Relaxed structures: WGeO4

Biaxial strain was applied to WGeO4 in the (001) plane. Positive strain is tensile. The atoms and the rest of the lattice relaxed, so that the only stress is the imposed one.

WGeO4 (Pnna), relaxed in r2SCAN (VASP):
{"group": "Pnna", "cell": {"a": 5.546, "b": 11.417, "c": 4.985}, "sites": [["Ge", "4c", 0.25, 0, 0.1721], ["O", "8e", 0.0986, 0.0989, 0.9036], ["O", "8e", 0.1311, 0.7026, 0.0013], ["W", "4d", 0.155, 0.25, 0.75]]}

WGeO4 (Pnna), -2% biaxial strain in the (001) plane, relaxed in r2SCAN (VASP):
{"group": "Pnna", "cell": {"a": 5.435, "b": 11.19, "c": 5.063}, "sites": [["Ge", "4c", 0.25, 0, 0.1764], ["O", "8e", 0.1001, 0.0978, 0.9041], ["O", "8e", 0.1227, 0.7001, 0.9991], ["W", "4d", 0.1617, 0.25, 0.75]]}

WGeO4 (Pnna), -2% biaxial strain in the (001) plane, relaxed in PBEsol (GPAW):
{"group": "Pnna", "cell": {"a": 5.416, "b": 11.137, "c": 5.051}, "sites": [["Ge", "4c", 0.25, 0, 0.1805], ["O", "8e", 0.0948, 0.098, 0.9034], ["O", "8e", 0.1273, 0.6992, 0.9994], ["W", "4d", 0.1593, 0.25, 0.75]]}

WGeO4 (Pnna), -1% biaxial strain in the (001) plane, relaxed in r2SCAN (VASP):
{"group": "Pnna", "cell": {"a": 5.491, "b": 11.304, "c": 5.024}, "sites": [["Ge", "4c", 0.25, 0, 0.1742], ["O", "8e", 0.0993, 0.0984, 0.9039], ["O", "8e", 0.1273, 0.7014, 0.0003], ["W", "4d", 0.1579, 0.25, 0.75]]}

WGeO4 (Pnna), +1% biaxial strain in the (001) plane, relaxed in r2SCAN (VASP):
{"group": "Pnna", "cell": {"a": 5.602, "b": 11.533, "c": 4.953}, "sites": [["Ge", "4c", 0.25, 0, 0.1692], ["O", "8e", 0.0981, 0.0996, 0.9032], ["O", "8e", 0.1346, 0.7036, 0.0022], ["W", "4d", 0.1527, 0.25, 0.75]]}

WGeO4 (Pnna), +1% biaxial strain in the (001) plane, relaxed in PBEsol (GPAW):
{"group": "Pnna", "cell": {"a": 5.582, "b": 11.478, "c": 4.938}, "sites": [["Ge", "4c", 0.25, 0, 0.1726], ["O", "8e", 0.0899, 0.0997, 0.9028], ["O", "8e", 0.1425, 0.7028, 0.0028], ["W", "4d", 0.1465, 0.25, 0.75]]}

WGeO4 (Pnna), +2% biaxial strain in the (001) plane, relaxed in r2SCAN (VASP):
{"group": "Pnna", "cell": {"a": 5.657, "b": 11.647, "c": 4.92}, "sites": [["Ge", "4c", 0.25, 0, 0.1669], ["O", "8e", 0.0981, 0.1003, 0.9029], ["O", "8e", 0.137, 0.7045, 0.0028], ["W", "4d", 0.1516, 0.25, 0.75]]}

WGeO4 (Pnna), +2% biaxial strain in the (001) plane, relaxed in PBEsol (GPAW):
{"group": "Pnna", "cell": {"a": 5.637, "b": 11.592, "c": 4.904}, "sites": [["Ge", "4c", 0.25, 0, 0.1695], ["O", "8e", 0.0886, 0.1004, 0.9025], ["O", "8e", 0.1463, 0.7039, 0.0034], ["W", "4d", 0.144, 0.25, 0.75]]}

WGeO4 (Pnna), +2% biaxial strain in the (001) plane, other dimensions held, relaxed in r2SCAN (VASP):
{"group": "Pnna", "cell": {"a": 5.657, "b": 11.647, "c": 4.985}, "sites": [["Ge", "4c", 0.25, 0, 0.1625], ["O", "8e", 0.1002, 0.1002, 0.8997], ["O", "8e", 0.1345, 0.7056, 0.0016], ["W", "4d", 0.1555, 0.25, 0.75]]}

WGeO4 (Pnna), +2% biaxial strain in the (001) plane, other dimensions held, relaxed in PBEsol (GPAW):
{"group": "Pnna", "cell": {"a": 5.637, "b": 11.592, "c": 4.973}, "sites": [["Ge", "4c", 0.25, 0, 0.165], ["O", "8e", 0.0908, 0.1001, 0.8989], ["O", "8e", 0.1437, 0.7052, 0.0022], ["W", "4d", 0.1477, 0.25, 0.75]]}
